Relaxed structures: Mg3CdZn2O6

One point defect at a time was put into Mg3CdZn2O6: O vacancy (next to 1 Mg and 3 Zn); Zn vacancy (site 1 of 2). The perfect cell has 36 atoms. Its lattice was held, and the atoms relaxed.

Mg3CdZn2O6 (P3m1), relaxed in LDA (VASP):
{"group": "P3m1", "cell": {"a": 3.262, "c": 15.793}, "sites": [["Cd", "1c", "2/3", "1/3", 0.3287], ["Mg", "1b", "1/3", "2/3", 0.1553], ["Mg", "1b", "1/3", "2/3", 0.5141], ["Mg", "1c", "2/3", "1/3", 0.9946], ["O", "1b", "1/3", "2/3", 0.0317], ["O", "1b", "1/3", "2/3", 0.3909], ["O", "1b", "1/3", "2/3", 0.7092], ["O", "1c", "2/3", "1/3", 0.1901], ["O", "1c", "2/3", "1/3", 0.549], ["O", "1c", "2/3", "1/3", 0.8707], ["Zn", "1b", "1/3", "2/3", 0.8329], ["Zn", "1c", "2/3", "1/3", 0.6722]]}

A neutral O vacancy (next to 1 Mg and 3 Zn) in Mg3CdZn2O6 (P3m1), 36-atom cell, relaxed in LDA (VASP):
{"group": "P31m", "cell": {"a": 5.65, "c": 15.793}, "sites": [["Cd", "1a", 0, 0, 0.6706], ["Cd", "2b", "1/3", "2/3", 0.6718], ["Mg", "1a", 0, 0, 0.0067], ["Mg", "2b", "1/3", "2/3", 0.0084], ["Mg", "3c", 0, 0.3331, 0.8457], ["Mg", "3c", 0, 0.3347, 0.4851], ["O", "1a", 0, 0, 0.4515], ["O", "1a", 0, 0, 0.8104], ["O", "2b", "1/3", "2/3", 0.1322], ["O", "2b", "1/3", "2/3", 0.4488], ["O", "2b", "1/3", "2/3", 0.811], ["O", "3c", 0, 0.3304, 0.2889], ["O", "3c", 0, 0.3322, 0.9701], ["O", "3c", 0, 0.3345, 0.6088], ["Zn", "1a", 0, 0, 0.3287], ["Zn", "2b", "1/3", "2/3", 0.3246], ["Zn", "3c", 0, 0.3056, 0.1653]]}

A neutral Zn vacancy (site 1 of 2) in Mg3CdZn2O6 (P3m1), 36-atom cell, spin-polarized, relaxed in LDA (VASP):
{"group": "P31m", "cell": {"a": 5.65, "c": 15.793}, "sites": [["Cd", "3c", 0, 0.6729, 0.6703], ["Mg", "1a", 0, 0, 0.4792], ["Mg", "1a", 0, 0, 0.8459], ["Mg", "2b", "1/3", "2/3", 0.4874], ["Mg", "2b", "1/3", "2/3", 0.8431], ["Mg", "3c", 0, 0.665, 0.0055], ["O", "1a", 0, 0, 0.3088], ["O", "1a", 0, 0, 0.6033], ["O", "1a", 0, 0, 0.9692], ["O", "2b", "1/3", "2/3", 0.2934], ["O", "2b", "1/3", "2/3", 0.6103], ["O", "2b", "1/3", "2/3", 0.9652], ["O", "3c", 0, 0.6071, 0.1267], ["O", "3c", 0, 0.6607, 0.4519], ["O", "3c", 0, 0.6685, 0.8076], ["Zn", "2b", "1/3", "2/3", 0.1699], ["Zn", "3c", 0, 0.6675, 0.328]]}
